Relaxed structures: In4Sb3P

A uniaxial stress strained In4Sb3P along [001]. Positive strain is tensile. Indices refer to the conventional cell of the ordered crystal (Cm). On the hexagonal axes of the simpler crystal in which Sb and P aren't told apart, [001] is of the type <10-10>. The atoms and the rest of the lattice relaxed, so that the only stress is the imposed one.

In4Sb3P (Cm), relaxed in HISS (our DFT code):
{"group": "Cm", "cell": {"a": 16.622, "b": 4.473, "c": 7.744, "beta": 117.73}, "sites": [["In", "2a", 0.0011, 0.5, 0.1505], ["In", "2a", 0.0088, 0, 0.6911], ["In", "2a", 0.2388, 0.5, 0.0749], ["In", "2a", 0.2511, 0, 0.5826], ["P", "2a", 0.0623, 0.5, 0.8973], ["Sb", "2a", 0.0627, 0, 0.3936], ["Sb", "2a", 0.3094, 0, 0.9786], ["Sb", "2a", 0.3176, 0.5, 0.4832]]}

In4Sb3P (Cm), -1% uniaxial strain along [001], relaxed in r2SCAN (our DFT code):
{"group": "Cm", "cell": {"a": 16.747, "b": 4.537, "c": 7.723, "beta": 117.39}, "sites": [["In", "2a", 0.0006, 0.5, 0.1494], ["In", "2a", 0.0096, 0, 0.692], ["In", "2a", 0.2378, 0.5, 0.0748], ["In", "2a", 0.2508, 0, 0.5818], ["P", "2a", 0.0622, 0.5, 0.8955], ["Sb", "2a", 0.0629, 0, 0.3912], ["Sb", "2a", 0.3093, 0, 0.9812], ["Sb", "2a", 0.3185, 0.5, 0.486]]}

In4Sb3P (Cm), -1% uniaxial strain along [001], relaxed in PBEsol (our DFT code):
{"group": "Cm", "cell": {"a": 16.639, "b": 4.517, "c": 7.675, "beta": 117.39}, "sites": [["In", "2a", 0.0004, 0.5, 0.1492], ["In", "2a", 0.0101, 0, 0.693], ["In", "2a", 0.2376, 0.5, 0.0747], ["In", "2a", 0.2509, 0, 0.5813], ["P", "2a", 0.062, 0.5, 0.8952], ["Sb", "2a", 0.0627, 0, 0.391], ["Sb", "2a", 0.3091, 0, 0.9813], ["Sb", "2a", 0.3189, 0.5, 0.4862]]}

In4Sb3P (Cm), -1% uniaxial strain along [001], relaxed in HSE06 (our DFT code):
{"group": "Cm", "cell": {"a": 16.718, "b": 4.519, "c": 7.717, "beta": 117.45}, "sites": [["In", "2a", 0.0008, 0.5, 0.1502], ["In", "2a", 0.009, 0, 0.6909], ["In", "2a", 0.238, 0.5, 0.0745], ["In", "2a", 0.2513, 0, 0.5826], ["P", "2a", 0.0621, 0.5, 0.8959], ["Sb", "2a", 0.0632, 0, 0.3926], ["Sb", "2a", 0.3094, 0, 0.9806], ["Sb", "2a", 0.3181, 0.5, 0.4846]]}

In4Sb3P (Cm), -1% uniaxial strain along [001], relaxed in HISS (our DFT code):
{"group": "Cm", "cell": {"a": 16.611, "b": 4.485, "c": 7.668, "beta": 117.47}, "sites": [["In", "2a", 0.0009, 0.5, 0.8522], ["In", "2a", 0.0086, 0, 0.3274], ["In", "2a", 0.2383, 0.5, 0.4015], ["In", "2a", 0.2511, 0, 0.9189], ["P", "2a", 0.0623, 0.5, 0.2291], ["Sb", "2a", 0.0631, 0, 0.7342], ["Sb", "2a", 0.3096, 0, 0.6379], ["Sb", "2a", 0.3178, 0.5, 0.1505]]}

In4Sb3P (Cm), +1% uniaxial strain along [001], relaxed in r2SCAN (our DFT code):
{"group": "Cm", "cell": {"a": 16.781, "b": 4.501, "c": 7.879, "beta": 117.95}, "sites": [["In", "2a", 0.0014, 0.5, 0.1498], ["In", "2a", 0.0094, 0, 0.6926], ["In", "2a", 0.2388, 0.5, 0.0755], ["In", "2a", 0.2507, 0, 0.5822], ["P", "2a", 0.0624, 0.5, 0.8985], ["Sb", "2a", 0.0621, 0, 0.3943], ["Sb", "2a", 0.3093, 0, 0.9768], ["Sb", "2a", 0.3177, 0.5, 0.482]]}

In4Sb3P (Cm), +1% uniaxial strain along [001], relaxed in PBEsol (our DFT code):
{"group": "Cm", "cell": {"a": 16.673, "b": 4.478, "c": 7.83, "beta": 117.95}, "sites": [["In", "2a", 0.0013, 0.5, 0.1494], ["In", "2a", 0.0099, 0, 0.6933], ["In", "2a", 0.2386, 0.5, 0.0757], ["In", "2a", 0.2508, 0, 0.5821], ["P", "2a", 0.0622, 0.5, 0.8981], ["Sb", "2a", 0.0619, 0, 0.3939], ["Sb", "2a", 0.3091, 0, 0.977], ["Sb", "2a", 0.318, 0.5, 0.4823]]}

In4Sb3P (Cm), +1% uniaxial strain along [001], relaxed in HSE06 (our DFT code):
{"group": "Cm", "cell": {"a": 16.751, "b": 4.491, "c": 7.873, "beta": 117.98}, "sites": [["In", "2a", 0.0016, 0.5, 0.1507], ["In", "2a", 0.0092, 0, 0.6924], ["In", "2a", 0.239, 0.5, 0.075], ["In", "2a", 0.2508, 0, 0.5822], ["P", "2a", 0.0623, 0.5, 0.8987], ["Sb", "2a", 0.0621, 0, 0.3949], ["Sb", "2a", 0.3094, 0, 0.9764], ["Sb", "2a", 0.3174, 0.5, 0.4814]]}

In4Sb3P (Cm), +1% uniaxial strain along [001], relaxed in HISS (our DFT code):
{"group": "Cm", "cell": {"a": 16.632, "b": 4.46, "c": 7.823, "beta": 117.99}, "sites": [["In", "2a", 0.2489, 0.5, 0.4178], ["In", "2a", 0.2607, 0, 0.9252], ["In", "2a", 0.4911, 0.5, 0.308], ["In", "2a", 0.4985, 0, 0.8488], ["P", "2a", 0.4377, 0, 0.101], ["Sb", "2a", 0.1827, 0, 0.5187], ["Sb", "2a", 0.1908, 0.5, 0.0238], ["Sb", "2a", 0.4378, 0.5, 0.6049]]}

In4Sb3P (Cm), +2% uniaxial strain along [001], relaxed in r2SCAN (our DFT code):
{"group": "Cm", "cell": {"a": 16.793, "b": 4.486, "c": 7.957, "beta": 118.21}, "sites": [["In", "2a", 0.0018, 0.5, 0.1504], ["In", "2a", 0.0094, 0, 0.6933], ["In", "2a", 0.2393, 0.5, 0.0756], ["In", "2a", 0.2506, 0, 0.582], ["P", "2a", 0.0624, 0.5, 0.9001], ["Sb", "2a", 0.0617, 0, 0.3957], ["Sb", "2a", 0.3093, 0, 0.9745], ["Sb", "2a", 0.3174, 0.5, 0.4802]]}

In4Sb3P (Cm), +2% uniaxial strain along [001], relaxed in PBEsol (our DFT code):
{"group": "Cm", "cell": {"a": 16.683, "b": 4.463, "c": 7.907, "beta": 118.22}, "sites": [["In", "2a", 0.0017, 0.5, 0.1501], ["In", "2a", 0.0099, 0, 0.694], ["In", "2a", 0.2391, 0.5, 0.0757], ["In", "2a", 0.2507, 0, 0.5819], ["P", "2a", 0.0622, 0.5, 0.8997], ["Sb", "2a", 0.0614, 0, 0.3954], ["Sb", "2a", 0.3091, 0, 0.9746], ["Sb", "2a", 0.3177, 0.5, 0.4804]]}

In4Sb3P (Cm), +2% uniaxial strain along [001], relaxed in BEEF-vdW (VASP):
{"group": "Cm", "cell": {"a": 17.114, "b": 4.572, "c": 8.102, "beta": 118.16}, "sites": [["In", "2a", 0.002, 0.5, 0.15], ["In", "2a", 0.0093, 0, 0.6937], ["In", "2a", 0.2389, 0.5, 0.075], ["In", "2a", 0.2506, 0, 0.5822], ["P", "2a", 0.0626, 0.5, 0.9003], ["Sb", "2a", 0.0619, 0, 0.3955], ["Sb", "2a", 0.3093, 0, 0.9747], ["Sb", "2a", 0.3172, 0.5, 0.4804]]}

In4Sb3P (Cm), +2% uniaxial strain along [001], relaxed in HSE06 (our DFT code):
{"group": "Cm", "cell": {"a": 16.768, "b": 4.477, "c": 7.951, "beta": 118.24}, "sites": [["In", "2a", 0.002, 0.5, 0.151], ["In", "2a", 0.0092, 0, 0.6931], ["In", "2a", 0.2394, 0.5, 0.0753], ["In", "2a", 0.2507, 0, 0.5821], ["P", "2a", 0.0624, 0.5, 0.9002], ["Sb", "2a", 0.0617, 0, 0.3962], ["Sb", "2a", 0.3093, 0, 0.9743], ["Sb", "2a", 0.3171, 0.5, 0.4797]]}

In4Sb3P (Cm), +2% uniaxial strain along [001], relaxed in HISS (our DFT code):
{"group": "Cm", "cell": {"a": 16.645, "b": 4.446, "c": 7.901, "beta": 118.26}, "sites": [["In", "2a", 0.0018, 0.5, 0.1516], ["In", "2a", 0.0089, 0, 0.6926], ["In", "2a", 0.2397, 0.5, 0.075], ["In", "2a", 0.2511, 0, 0.5822], ["P", "2a", 0.0624, 0.5, 0.9004], ["Sb", "2a", 0.0618, 0, 0.3963], ["Sb", "2a", 0.3091, 0, 0.9741], ["Sb", "2a", 0.317, 0.5, 0.4796]]}

In4Sb3P (Cm), +2% uniaxial strain along [001], other dimensions held, relaxed in r2SCAN (our DFT code):
{"group": "Cm", "cell": {"a": 16.838, "b": 4.518, "c": 7.957, "beta": 118.14}, "sites": [["In", "2a", 0.0019, 0.5, 0.1504], ["In", "2a", 0.0093, 0, 0.6927], ["In", "2a", 0.2392, 0.5, 0.0756], ["In", "2a", 0.2507, 0, 0.5824], ["P", "2a", 0.0624, 0.5, 0.8992], ["Sb", "2a", 0.0618, 0, 0.3948], ["Sb", "2a", 0.3093, 0, 0.9757], ["Sb", "2a", 0.3172, 0.5, 0.4811]]}

In4Sb3P (Cm), +2% uniaxial strain along [001], other dimensions held, relaxed in PBEsol (our DFT code):
{"group": "Cm", "cell": {"a": 16.73, "b": 4.496, "c": 7.907, "beta": 118.14}, "sites": [["In", "2a", 0.0018, 0.5, 0.15], ["In", "2a", 0.0098, 0, 0.6934], ["In", "2a", 0.2391, 0.5, 0.0757], ["In", "2a", 0.2508, 0, 0.5824], ["P", "2a", 0.0622, 0.5, 0.8988], ["Sb", "2a", 0.0616, 0, 0.3944], ["Sb", "2a", 0.3091, 0, 0.9759], ["Sb", "2a", 0.3174, 0.5, 0.4813]]}

In4Sb3P (Cm), +2% uniaxial strain along [001], other dimensions held, relaxed in HSE06 (our DFT code):
{"group": "Cm", "cell": {"a": 16.794, "b": 4.505, "c": 7.951, "beta": 118.19}, "sites": [["In", "2a", 0.0021, 0.5, 0.151], ["In", "2a", 0.0091, 0, 0.6927], ["In", "2a", 0.2394, 0.5, 0.0753], ["In", "2a", 0.2509, 0, 0.5825], ["P", "2a", 0.0623, 0.5, 0.8994], ["Sb", "2a", 0.0617, 0, 0.3953], ["Sb", "2a", 0.3093, 0, 0.9752], ["Sb", "2a", 0.3169, 0.5, 0.4804]]}

In4Sb3P (Cm), +2% uniaxial strain along [001], other dimensions held, relaxed in HISS (our DFT code):
{"group": "Cm", "cell": {"a": 16.698, "b": 4.473, "c": 7.901, "beta": 118.21}, "sites": [["In", "2a", 0.0019, 0.5, 0.1515], ["In", "2a", 0.0087, 0, 0.692], ["In", "2a", 0.2397, 0.5, 0.075], ["In", "2a", 0.2511, 0, 0.5825], ["P", "2a", 0.0624, 0.5, 0.8997], ["Sb", "2a", 0.062, 0, 0.3956], ["Sb", "2a", 0.3092, 0, 0.9751], ["Sb", "2a", 0.3169, 0.5, 0.4804]]}
